Crystal record: Ni8AgAu (P2/m)

Ni8AgAu was built from Pt4Ag (R-3m) by replacing 50% of the Ag by Au in an ordered pattern, then replacing Pt by Ni.

Method
Structure relaxed by r2SCAN in our DFT code. Also run on that structure: the hybrid HSE06 (our DFT code) and PBEsol+SOC (VASP). Relaxed separately: PBEsol (our DFT code).

Computing times, on virtual CPUs of a shared AMD EPYC server
Method | k-points | One run
r2SCAN (our DFT code) | 12×7×3 | 2 min on 2 CPUs
r2SCAN (GPAW) | 12×7×3 | not given
PBEsol (our DFT code) | 12×7×3 | 2.2 min on 1 CPU
PBEsol+SOC (VASP) | 12×7×3 | not given
MGGAC (VASP) | 12×7×3 | not given
HSE06 (our DFT code) | 11×7×3 | 1.7 min on 12 CPUs
PBEsol+DMFT (w2dynamics) | 14×8×4 | not given
One run is the wall time to compute the 10-atom cell from scratch, at fixed geometry with those k-points, plus any analysis of its bands, orbitals and charges, which differs between methods. DMFT's k-points and times are for primitive cells, which can have fewer atoms, and one run covers its bands and all the iterations of its loop.

r2SCAN tends to overstate a metal's moments. HSE06 tends to make a metal's bands too wide and its moments too large, so a GGA is often nearer to measurement. The density of states is a broadened average over interpolated bands, and can be 20% or more from the value at the Fermi level itself. Bulk Ni8AgAu was computed with parallel spins. At its relaxed geometry under PBEsol, one antiparallel start ends within 15 meV per magnetic atom, so the true order is left open.

Properties
Method | Formation energy (eV/atom) | Spin moment per atom (μB) | Volume per atom (Å³) | Density of states at E_F (states/eV per atom)
r2SCAN | 0.179 | 0.58 | 12.12 | 1.07
HSE06 | n/a | 0.72 | n/a | 0.23
PBEsol | 0.168 | 0.48 | 11.88 | 1.51
PBEsol+SOC | n/a | 0.48 | n/a | 1.57

It has no band gap in r2SCAN, and the states at the Fermi level are mainly Ni d. It has none in HSE06 either. Dynamical mean-field theory (PBEsol+DMFT in w2dynamics; U = 8.5 eV and J = 0.93 eV on Ni d) describes the paramagnet at 600 K. Such results depend on U and J. The paramagnet is a Fermi liquid. It has a mass enhancement of 2.7 and no large unscreened d moment.

Stability
At 0 K, the machine-learned potential SevenNet-0 finds a vibration that is very soft or unstable. In r2SCAN it is unstable against its elements.

Structure
The crystal is monoclinic (P2/m). Its primitive cell in fractional coordinates:
a, b, c = 2.597, 4.508, 10.466 Å; α, β, γ = 98.29°, 90°, 90°
Au 0 0 0
Ag 0.5 0.5 0
Ni 0 0.8029 0.4046
Ni 0.5 0.3014 0.4077
Ni 0 0.1971 0.5954
Ni 0.5 0.6986 0.5923
Ni 0.5 0.0914 0.7798
Ni 0 0.5939 0.778
Ni 0.5 0.9086 0.2202
Ni 0 0.4061 0.222